Computed properties of Y6In2C (Fm-3m)

The starting structure is a calculated one from the Alexandria database (agm005777301).

Method
The geometry is from r2SCAN (our DFT code, 500 eV cutoff) under symmetry constraints. Single-point runs followed with the hybrid HSE06 (our DFT code). Values from PBEsol (our DFT code) and the machine-learned potential MACE-MPA-0 follow a separate relaxation.

Computing times, on virtual CPUs of a shared AMD EPYC server
Method | k-points | One run
r2SCAN (our DFT code) | 6×6×6 | 25 s on 1 CPU
r2SCAN (VASP) | 6×6×6 | not given
PBEsol (our DFT code) | 6×6×6 | 19 s on 1 CPU
r2SCAN+D3(BJ)-ATM+SOC (our DFT code) | 6×6×6 | 42 s on 2 CPUs
r2SCAN-L (VASP) | 6×6×6 | not given
HSE06 (our DFT code) | 6×6×6 | 39 s on 8 CPUs
HISS (our DFT code) | 6×6×6 | 44 s on 8 CPUs
MACE-MPA-0 | n/a | under 1 s on 1 CPU
One run is the wall time to compute the 9-atom cell from scratch, at fixed geometry with those k-points, plus any analysis of its bands, orbitals and charges, which differs between methods.

The formation energy's elemental references include diamond-cubic C. HSE06 tends to make a metal's bands too wide and its moments too large, so a GGA is often nearer to measurement. The density of states is a broadened average over interpolated bands, and can be 20% or more from the value at the Fermi level itself.

Structure
Cubic, Fm-3m (No. 225), with a = 9.811 Å
C 4a (0, 0, 0)
Y 24e (0, 0, 0.245)
In 8c (1/4, 1/4, 1/4)

Properties
Formation energy (eV/atom): r2SCAN gives −0.569, PBEsol gives −0.481, MACE-MPA-0 gives −0.457
Volume per atom (Å³): r2SCAN gives 26.23, PBEsol gives 25.22, MACE-MPA-0 gives 26.17
Bulk modulus (GPa): PBEsol gives 62, MACE-MPA-0 gives 50
Density of states at E_F (states/eV per atom): r2SCAN gives 0.75, HSE06 gives 0.69, PBEsol gives 0.70
Shear modulus (GPa): PBEsol gives 44, MACE-MPA-0 gives 38
Debye temperature from elasticity (K): PBEsol gives 311, MACE-MPA-0 gives 292
Highest phonon at Γ (cm⁻¹): PBEsol gives 443, MACE-MPA-0 gives 394

It has no band gap in r2SCAN, and the states at the Fermi level are mainly Y d. It has none in HSE06 or HISS either.

Stability
At 0 K, PBEsol finds no imaginary vibration at the zone centre.